Ir2PtPd2Ni3Si4 (Pm)

Ir2PtPd2Ni3Si4 was derived from Pt3Pd2Ni3Si4 (Pm; itself made from Ni2Si by substitution) by replacing 66.7% of the Pt by Ir in an ordered pattern.

Method
The geometry is from PBE (420 eV cutoff) under symmetry constraints. Values from the machine-learned potential SevenNet-0 follow a separate relaxation.

Computing times, on virtual CPUs of a shared Intel Xeon (Granite Rapids) server
Method | k-points | One run
PBE | 5×8×4 | 2.1 min on 2 CPUs
r2SCAN | 5×8×4 | 2.5 min on 1 CPU
SevenNet-0 | n/a | under 1 s on 1 CPU
One run is the wall time to compute the 12-atom cell from scratch, at fixed geometry with those k-points, plus any analysis of its bands, orbitals and charges, which differs between methods.

The density of states is a broadened average over interpolated bands, and can be 20% or more from the value at the Fermi level itself. The properties listed below are for a state with no moment on Ni.

Structure
The crystal is monoclinic (Pm). Its primitive cell in POSCAR format:
Ir2PtPd2Ni3Si4
1.0
-0.0167 0 -5.8805
0 3.7608 0
7.1979 0 -0.0746
Si Ni Pd Ir Pt
4 3 2 2 1
Direct
0.248 0.5 0.3581
0.7455 0 0.1182
0.2423 0 0.8892
0.741 0.5 0.6316
0.3516 0 0.1832
0.0487 0.5 0.0739
0.855 0 0.8196
0.1348 0.5 0.6867
0.9823 0 0.4109
0.6445 0.5 0.3103
0.5334 0.5 0.9246
0.4729 0 0.5936

Properties
Property | Method and value
Formation energy (eV/atom) | PBE gives −0.553, SevenNet-0 gives −0.612
Volume per atom (Å³) | PBE gives 13.27, SevenNet-0 gives 13.27
Bulk modulus (GPa) | SevenNet-0 gives 185
Density of states within 0.4 eV of E_F (states/eV per atom) | PBE gives 0.35

It has no band gap in PBE.

Stability
At 0 K, SevenNet-0 finds no imaginary vibration in a supercell of 48 atoms. Its PBE energy of mixing from Pt3Pd2Ni3Si4 and Ir3Pd2Ni3Si4 in the Pm structure is −10 meV/atom.